Computed properties of Ca2Mg4AsN3 (Cm)

Ca2Mg4AsN3 was derived from CaMg2N2 (P-3m1) by replacing 25% of the N by As in an ordered pattern.

Structure relaxed by PBE in a DFT program. Also run on that structure: the hybrid HSE06+D4. Relaxed separately: the machine-learned potential PET-MAD-S 1.6.

Computing times, on virtual CPUs of a shared Intel Xeon (Granite Rapids) server
Method | k-points | One run
PBE | 7×7×7 | 1.8 min on 1 CPU
HSE06+D4 | 4×4×4 | 4.5 min on 2 CPUs
PET-MAD-S 1.6 | n/a | under 1 s on 1 CPU
One run is the wall time to compute the 10-atom cell from scratch, at fixed geometry with those k-points, plus any analysis of its bands, orbitals and charges, which differs between methods.

data_Ca2Mg4AsN3
_symmetry_space_group_name_H-M 'Cm'
_symmetry_Int_Tables_number 8
_cell_length_a 14.5
_cell_length_b 3.706
_cell_length_c 6.623
_cell_angle_alpha 90
_cell_angle_beta 116.79
_cell_angle_gamma 90
loop_
_atom_site_label
_atom_site_fract_x
_atom_site_fract_y
_atom_site_fract_z
As1 0.6334 0 0.9672
N1 0.1285 0 0.4603
N2 0.8846 0 0.549
N3 0.3941 0 0.0574
Mg1 0.9023 0 0.2205
Mg2 0.4315 0 0.7778
Mg3 0.5625 0 0.2672
Mg4 0.0575 0 0.6734
Ca1 0.2548 0 0.3004
Ca2 0.7508 0 0.7266

Property | Method and value
Band gap (eV) | PBE gives 0.04, HSE06+D4 gives 0.72
Formation energy (eV/atom) | PBE gives −0.683, PET-MAD-S 1.6 gives −0.894
Volume per atom (Å³) | PBE gives 15.88, PET-MAD-S 1.6 gives 15.57
Bulk modulus (GPa) | PBE gives 77, PET-MAD-S 1.6 gives 82
Shear modulus (GPa) | PBE gives 44, PET-MAD-S 1.6 gives 51
Debye temperature from elasticity (K) | PBE gives 498, PET-MAD-S 1.6 gives 533

The PBE gap is so narrow that the bands may be crossed or inverted.

At 0 K, PBE finds no imaginary vibration at the zone centre. Its PBE energy of mixing from CaMg2N2 and CaMg2As2 in the P-3m1 structure is +141 meV/atom.